Relaxed structures: MgFeIr2

Films of MgFeIr2 with (110) faces were cut to different thicknesses. Each has the bulk's composition, and bare surfaces. The in-plane lattice was held at the bulk's, and all atoms relaxed.

MgFeIr2 (Fm-3m), spin-polarized, relaxed in rVV10 (our DFT code):
{"group": "Fm-3m", "cell": {"a": 6.142}, "sites": [["Fe", "4b", 0, 0, 0.5], ["Ir", "8c", 0.25, 0.25, 0.25], ["Mg", "4a", 0, 0, 0]]}

The (110) surface of MgFeIr2 (Fm-3m), 4.3 Å film, spin-polarized, relaxed in PBEsol (VASP):
8
Lattice="4.2654 0 0 0 6.0321 0 0 0 15.132" pbc="T T F"
Mg 2.133 3.016 5.963
Fe 2.133 0 6.633
Ir 0 1.297 6.76
Ir 0 4.735 6.76
Ir 2.133 1.719 8.372
Ir 2.133 4.314 8.372
Fe 0 3.016 8.499
Mg 0 0 9.169

The (110) surface of MgFeIr2 (Fm-3m), 4.3 Å film, spin-polarized, relaxed in r2SCAN (our DFT code) (doubtful):
8
Lattice="4.2886 0 0 0 6.0651 0 0 0 15.132" pbc="T T F"
Mg 2.144 3.033 6.005
Fe 2.144 0 6.56
Ir 0 1.34 6.739
Ir 0 4.725 6.739
Ir 2.144 1.692 8.393
Ir 2.144 4.373 8.393
Fe 0 3.033 8.572
Mg 0 0 9.127

The (110) surface of MgFeIr2 (Fm-3m), 6.4 Å film, spin-polarized, relaxed in PBEsol (VASP):
12
Lattice="4.2654 0 0 0 6.0321 0 0 0 17.264" pbc="T T F"
Mg 2.133 3.016 6.046
Ir 0 1.428 6.641
Ir 0 4.604 6.641
Fe 2.133 0 6.66
Mg 0 0 8.632
Ir 2.133 1.644 8.632
Fe 0 3.016 8.632
Ir 2.133 4.388 8.632
Fe 2.133 0 10.604
Ir 0 1.428 10.623
Ir 0 4.604 10.623
Mg 2.133 3.016 11.218

The (110) surface of MgFeIr2 (Fm-3m), 6.4 Å film, spin-polarized, relaxed in r2SCAN (our DFT code) (doubtful):
12
Lattice="4.2886 0 0 0 6.0651 0 0 0 17.264" pbc="T T F"
Mg 2.144 3.033 6.092
Fe 2.144 0 6.625
Ir 0 1.45 6.607
Ir 0 4.615 6.607
Mg 0 0 8.632
Ir 2.144 1.618 8.632
Fe 0 3.033 8.632
Ir 2.144 4.447 8.632
Fe 2.144 0 10.639
Ir 0 1.45 10.657
Ir 0 4.615 10.657
Mg 2.144 3.033 11.173

The (110) surface of MgFeIr2 (Fm-3m), 8.5 Å film, spin-polarized, relaxed in PBEsol (VASP):
16
Lattice="4.2654 0 0 0 6.0321 0 0 0 19.3961" pbc="T T F"
Mg 2.133 3.016 6.033
Fe 2.133 0 6.516
Ir 0 1.405 6.679
Ir 0 4.627 6.679
Ir 2.133 1.546 8.517
Ir 2.133 4.487 8.517
Fe 0 3.016 8.636
Mg 0 0 8.79
Mg 2.133 3.016 10.607
Fe 2.133 0 10.76
Ir 0 1.47 10.879
Ir 0 4.562 10.879
Ir 2.133 1.611 12.717
Ir 2.133 4.421 12.717
Fe 0 3.016 12.88
Mg 0 0 13.363

The (110) surface of MgFeIr2 (Fm-3m), 8.5 Å film, spin-polarized, relaxed in rVV10 (our DFT code):
16
Lattice="4.343 0 0 0 6.1419 0 0 0 19.3961" pbc="T T F"
Mg 2.171 3.071 5.991
Fe 2.171 0 6.454
Ir 0 1.446 6.607
Ir 0 4.696 6.607
Ir 2.171 1.566 8.522
Ir 2.171 4.575 8.522
Fe 0 3.071 8.617
Mg 0 0 8.749
Mg 2.171 3.071 10.647
Fe 2.171 0 10.779
Ir 0 1.505 10.874
Ir 0 4.637 10.874
Ir 2.171 1.625 12.789
Ir 2.171 4.516 12.789
Fe 0 3.071 12.942
Mg 0 0 13.405

The (110) surface of MgFeIr2 (Fm-3m), 8.5 Å film, spin-polarized, relaxed in r2SCAN (our DFT code) (doubtful):
16
Lattice="4.2886 0 0 0 6.0651 0 0 0 19.3961" pbc="T T F"
Mg 2.144 3.033 6.098
Fe 2.144 0 6.522
Ir 0 1.455 6.628
Ir 0 4.61 6.628
Ir 2.144 1.537 8.563
Fe 0 3.033 8.629
Ir 2.144 4.529 8.563
Mg 0 0 8.729
Mg 2.144 3.033 10.667
Fe 2.144 0 10.767
Ir 0 1.496 10.833
Ir 0 4.569 10.833
Ir 2.144 1.577 12.768
Ir 2.144 4.488 12.768
Fe 0 3.033 12.874
Mg 0 0 13.298
